Relaxed structures: SrTi4O8

In SrTi4O8, one Sr atom in 4 was replaced by Y or La. All runs used one cell of 52 atoms, in which the atoms and the lattice relaxed.

SrTi4O8 (R-3m), relaxed in r2SCAN+SOC:
{"group": "R-3m", "cell": {"a": 5.894, "c": 18.038}, "sites": [["O", "6c", 0, 0, 0.2215], ["O", "18h", 0.0061, 0.5031, 0.7735], ["Sr", "3a", 0, 0, 0], ["Ti", "3b", 0, 0, 0.5], ["Ti", "9d", 0, 0.5, 0.5]]}

SrTi4O8 (R-3m), relaxed in HISS+SOC:
{"group": "R-3m", "cell": {"a": 5.907, "c": 18.047}, "sites": [["O", "6c", 0, 0, 0.2206], ["O", "18h", 0.0169, 0.5085, 0.7752], ["Sr", "3a", 0, 0, 0], ["Ti", "3b", 0, 0, 0.5], ["Ti", "9d", 0, 0.5, 0.5]]}

Y substituting for Sr in SrTi4O8 (R-3m), 1 in 4, relaxed in r2SCAN:
{"group": "R-3m", "cell": {"a": 11.787, "c": 17.561}, "sites": [["O", "6c", 0, 0, 0.2171], ["O", "18h", 0.0029, 0.5015, 0.2247], ["O", "18h", 0.0807, 0.1615, 0.9041], ["O", "18h", 0.0844, 0.1687, 0.4397], ["O", "36i", 0.0037, 0.251, 0.2256], ["Sr", "9e", 0, 0.5, 0], ["Ti", "3b", 0, 0, 0.5], ["Ti", "9d", 0, 0.5, 0.5], ["Ti", "18g", 0, 0.2509, 0.5], ["Ti", "18h", 0.0831, 0.1663, 0.1611], ["Y", "3a", 0, 0, 0]]}

Y substituting for Sr in SrTi4O8 (R-3m), 1 in 4, relaxed in PBEsol:
{"group": "R-3m", "cell": {"a": 11.689, "c": 17.48}, "sites": [["O", "6c", 0, 0, 0.2182], ["O", "18h", 0.003, 0.5015, 0.2257], ["O", "18h", 0.0811, 0.1622, 0.9046], ["O", "18h", 0.0843, 0.1685, 0.439], ["O", "36i", 0.0033, 0.2506, 0.2266], ["Sr", "9e", 0, 0.5, 0], ["Ti", "3b", 0, 0, 0.5], ["Ti", "9d", 0, 0.5, 0.5], ["Ti", "18g", 0, 0.251, 0.5], ["Ti", "18h", 0.0831, 0.1662, 0.1612], ["Y", "3a", 0, 0, 0]]}

Y substituting for Sr in SrTi4O8 (R-3m), 1 in 4, relaxed in r2SCAN+SOC:
{"group": "R-3m", "cell": {"a": 11.784, "c": 17.562}, "sites": [["O", "6c", 0, 0, 0.2171], ["O", "18h", 0.003, 0.5015, 0.2247], ["O", "18h", 0.0807, 0.1615, 0.9041], ["O", "18h", 0.0845, 0.169, 0.4397], ["O", "36i", 0.0038, 0.251, 0.2256], ["Sr", "9e", 0, 0.5, 0], ["Ti", "3b", 0, 0, 0.5], ["Ti", "9d", 0, 0.5, 0.5], ["Ti", "18g", 0, 0.2508, 0.5], ["Ti", "18h", 0.0831, 0.1663, 0.1611], ["Y", "3a", 0, 0, 0]]}

Y substituting for Sr in SrTi4O8 (R-3m), 1 in 4, relaxed in HSE06:
{"group": "R-3m", "cell": {"a": 11.757, "c": 17.58}, "sites": [["O", "6c", 0, 0, 0.2178], ["O", "18h", 0.0025, 0.5013, 0.2234], ["O", "18h", 0.0802, 0.1603, 0.9039], ["O", "18h", 0.0831, 0.1662, 0.4419], ["O", "36i", 0.0062, 0.2538, 0.2261], ["Sr", "9e", 0, 0.5, 0], ["Ti", "3b", 0, 0, 0.5], ["Ti", "9d", 0, 0.5, 0.5], ["Ti", "18g", 0, 0.2544, 0.5], ["Ti", "18h", 0.0824, 0.1648, 0.1617], ["Y", "3a", 0, 0, 0]]}

Y substituting for Sr in SrTi4O8 (R-3m), 1 in 4, relaxed in HISS+SOC:
{"group": "R-3m", "cell": {"a": 11.793, "c": 17.572}, "sites": [["O", "6c", 0, 0, 0.2151], ["O", "18h", 0.0039, 0.5019, 0.2239], ["O", "18h", 0.0788, 0.1576, 0.9032], ["O", "18h", 0.0869, 0.1739, 0.4403], ["O", "36i", 0.0079, 0.2535, 0.2235], ["Sr", "9e", 0, 0.5, 0], ["Ti", "3b", 0, 0, 0.5], ["Ti", "9d", 0, 0.5, 0.5], ["Ti", "18g", 0, 0.2493, 0.5], ["Ti", "18h", 0.0835, 0.1669, 0.1608], ["Y", "3a", 0, 0, 0]]}

La substituting for Sr in SrTi4O8 (R-3m), 1 in 4, relaxed in r2SCAN:
{"group": "R-3m", "cell": {"a": 11.789, "c": 17.891}, "sites": [["La", "3a", 0, 0, 0], ["O", "6c", 0, 0, 0.2204], ["O", "18h", 0.0005, 0.5002, 0.2225], ["O", "18h", 0.0817, 0.1634, 0.8975], ["O", "18h", 0.0844, 0.1687, 0.4406], ["O", "36i", 0.0036, 0.2522, 0.2266], ["Sr", "9e", 0, 0.5, 0], ["Ti", "3b", 0, 0, 0.5], ["Ti", "9d", 0, 0.5, 0.5], ["Ti", "18g", 0, 0.2512, 0.5], ["Ti", "18h", 0.0833, 0.1666, 0.1657]]}

La substituting for Sr in SrTi4O8 (R-3m), 1 in 4, relaxed in PBEsol:
{"group": "R-3m", "cell": {"a": 11.69, "c": 17.795}, "sites": [["La", "3a", 0, 0, 0], ["O", "6c", 0, 0, 0.2214], ["O", "18h", 0.0007, 0.5003, 0.2236], ["O", "18h", 0.082, 0.164, 0.8984], ["O", "18h", 0.0843, 0.1686, 0.4397], ["O", "36i", 0.003, 0.2517, 0.2274], ["Sr", "9e", 0, 0.5, 0], ["Ti", "3b", 0, 0, 0.5], ["Ti", "9d", 0, 0.5, 0.5], ["Ti", "18g", 0, 0.2511, 0.5], ["Ti", "18h", 0.0833, 0.1667, 0.1655]]}

La substituting for Sr in SrTi4O8 (R-3m), 1 in 4, relaxed in r2SCAN+SOC:
{"group": "R-3m", "cell": {"a": 11.787, "c": 17.891}, "sites": [["La", "3a", 0, 0, 0], ["O", "6c", 0, 0, 0.2204], ["O", "18h", 0.0006, 0.5003, 0.2224], ["O", "18h", 0.0817, 0.1634, 0.8976], ["O", "18h", 0.0844, 0.1689, 0.4406], ["O", "36i", 0.0036, 0.2523, 0.2267], ["Sr", "9e", 0, 0.5, 0], ["Ti", "3b", 0, 0, 0.5], ["Ti", "9d", 0, 0.5, 0.5], ["Ti", "18g", 0, 0.2512, 0.5], ["Ti", "18h", 0.0833, 0.1666, 0.1657]]}

La substituting for Sr in SrTi4O8 (R-3m), 1 in 4, relaxed in HSE06:
{"group": "R-3m", "cell": {"a": 11.763, "c": 17.888}, "sites": [["La", "3a", 0, 0, 0], ["O", "6c", 0, 0, 0.221], ["O", "18h", 0.0002, 0.5001, 0.7788], ["O", "18h", 0.0812, 0.1624, 0.8973], ["O", "18h", 0.0831, 0.1663, 0.4429], ["O", "36i", 0.0062, 0.2547, 0.2272], ["Sr", "9e", 0, 0.5, 0], ["Ti", "3b", 0, 0, 0.5], ["Ti", "9d", 0, 0.5, 0.5], ["Ti", "18g", 0, 0.255, 0.5], ["Ti", "18h", 0.0827, 0.1654, 0.1664]]}

La substituting for Sr in SrTi4O8 (R-3m), 1 in 4, relaxed in HISS+SOC:
{"group": "R-3m", "cell": {"a": 11.785, "c": 17.898}, "sites": [["La", "3a", 0, 0, 0], ["O", "6c", 0, 0, 0.2219], ["O", "18h", 0.0002, 0.5001, 0.2204], ["O", "18h", 0.0794, 0.1587, 0.8956], ["O", "18h", 0.0828, 0.1655, 0.4441], ["O", "36i", 0.0092, 0.2567, 0.2268], ["Sr", "9e", 0, 0.5, 0], ["Ti", "3b", 0, 0, 0.5], ["Ti", "9d", 0, 0.5, 0.5], ["Ti", "18g", 0, 0.2557, 0.5], ["Ti", "18h", 0.0824, 0.1649, 0.1674]]}
